Relaxed structures: MnAl5

One point defect at a time was put into MnAl5: Al vacancy (site 1 of 3); Mn-on-Al antisite (site 1 of 3); Mn vacancy. The perfect cell has 36 atoms. Its lattice was held, and the atoms relaxed.

MnAl5 (P6322), relaxed in r2SCAN (VASP):
{"group": "P6_322", "cell": {"a": 4.741, "c": 8.666}, "sites": [["Al", "2b", 0, 0, 0.25], ["Al", "2d", "1/3", "2/3", 0.75], ["Al", "6g", 0, 0.3458, 0.5], ["Mn", "2c", "1/3", "2/3", 0.25]]}

A neutral Al vacancy (site 1 of 3) in MnAl5 (P6322), 36-atom cell, spin-polarized, relaxed in PBEsol (VASP):
{"group": "P321", "cell": {"a": 8.242, "c": 8.675}, "sites": [["Al", "1a", 0, 0, 0], ["Al", "2d", "1/3", "2/3", 0.001], ["Al", "2d", "1/3", "2/3", 0.5015], ["Al", "3e", 0, 0.6709, 0], ["Al", "3f", 0, 0.322, 0.5], ["Al", "6g", 0.1037, 0.5483, 0.751], ["Al", "6g", 0.107, 0.885, 0.7397], ["Al", "6g", 0.2183, 0.4371, 0.2511], ["Mn", "3e", 0, 0.3348, 0], ["Mn", "3f", 0, 0.6456, 0.5]]}

A neutral Al vacancy (site 1 of 3) in MnAl5 (P6322), 36-atom cell, spin-polarized, relaxed in r2SCAN (VASP) (doubtful):
{"group": "P321", "cell": {"a": 8.212, "c": 8.666}, "sites": [["Al", "1a", 0, 0, 0], ["Al", "2d", "1/3", "2/3", 0.0009], ["Al", "2d", "1/3", "2/3", 0.5002], ["Al", "3e", 0, 0.6691, 0], ["Al", "3f", 0, 0.3184, 0.5], ["Al", "6g", 0.1048, 0.549, 0.7505], ["Al", "6g", 0.1076, 0.8858, 0.7443], ["Al", "6g", 0.2185, 0.4376, 0.2503], ["Mn", "3e", 0, 0.3344, 0], ["Mn", "3f", 0, 0.6516, 0.5]]}

A neutral Mn-on-Al antisite (site 1 of 3) in MnAl5 (P6322), 36-atom cell, spin-polarized, relaxed in PBEsol (VASP):
{"group": "P321", "cell": {"a": 8.242, "c": 8.675}, "sites": [["Al", "1a", 0, 0, 0], ["Al", "2d", "1/3", "2/3", 0.4999], ["Al", "2d", "1/3", "2/3", 0.9985], ["Al", "3e", 0, 0.6695, 0], ["Al", "3f", 0, 0.3246, 0.5], ["Al", "6g", 0.1037, 0.549, 0.7503], ["Al", "6g", 0.1101, 0.8846, 0.7438], ["Al", "6g", 0.2183, 0.4383, 0.2483], ["Mn", "1b", 0, 0, 0.5], ["Mn", "3e", 0, 0.335, 0], ["Mn", "3f", 0, 0.6519, 0.5]]}

A neutral Mn-on-Al antisite (site 1 of 3) in MnAl5 (P6322), 36-atom cell, spin-polarized, relaxed in r2SCAN (VASP) (doubtful):
{"group": "P321", "cell": {"a": 8.212, "c": 8.666}, "sites": [["Al", "1a", 0, 0, 0], ["Al", "2d", "1/3", "2/3", 0.4997], ["Al", "2d", "1/3", "2/3", 0.9988], ["Al", "3e", 0, 0.6679, 0], ["Al", "3f", 0, 0.3261, 0.5], ["Al", "6g", 0.1057, 0.5502, 0.7503], ["Al", "6g", 0.1105, 0.8858, 0.7468], ["Al", "6g", 0.2199, 0.4406, 0.2484], ["Mn", "1b", 0, 0, 0.5], ["Mn", "3e", 0, 0.3329, 0], ["Mn", "3f", 0, 0.6578, 0.5]]}

A neutral Mn vacancy in MnAl5 (P6322), 36-atom cell, spin-polarized, relaxed in PBEsol (VASP):
{"group": "P321", "cell": {"a": 8.242, "c": 8.675}, "sites": [["Al", "1a", 0, 0, 0], ["Al", "2d", "1/3", "2/3", 0.0036], ["Al", "3e", 0, 0.3316, 0], ["Al", "3f", 0, 0.3386, 0.5], ["Al", "3f", 0, 0.6632, 0.5], ["Al", "6g", 0.1018, 0.8846, 0.7494], ["Al", "6g", 0.1153, 0.5647, 0.754], ["Al", "6g", 0.2176, 0.7733, 0.2518], ["Mn", "2d", "1/3", "2/3", 0.5023], ["Mn", "3e", 0, 0.6694, 0]]}

A neutral Mn vacancy in MnAl5 (P6322), 36-atom cell, spin-polarized, relaxed in r2SCAN (VASP) (doubtful):
{"group": "P321", "cell": {"a": 8.212, "c": 8.666}, "sites": [["Al", "1a", 0, 0, 0], ["Al", "2d", "1/3", "2/3", 0.0031], ["Al", "3e", 0, 0.332, 0], ["Al", "3f", 0, 0.3369, 0.5], ["Al", "3f", 0, 0.6622, 0.5], ["Al", "6g", 0.1059, 0.8863, 0.7486], ["Al", "6g", 0.1146, 0.5616, 0.7535], ["Al", "6g", 0.2181, 0.7734, 0.2513], ["Mn", "2d", "1/3", "2/3", 0.5009], ["Mn", "3e", 0, 0.6661, 0]]}
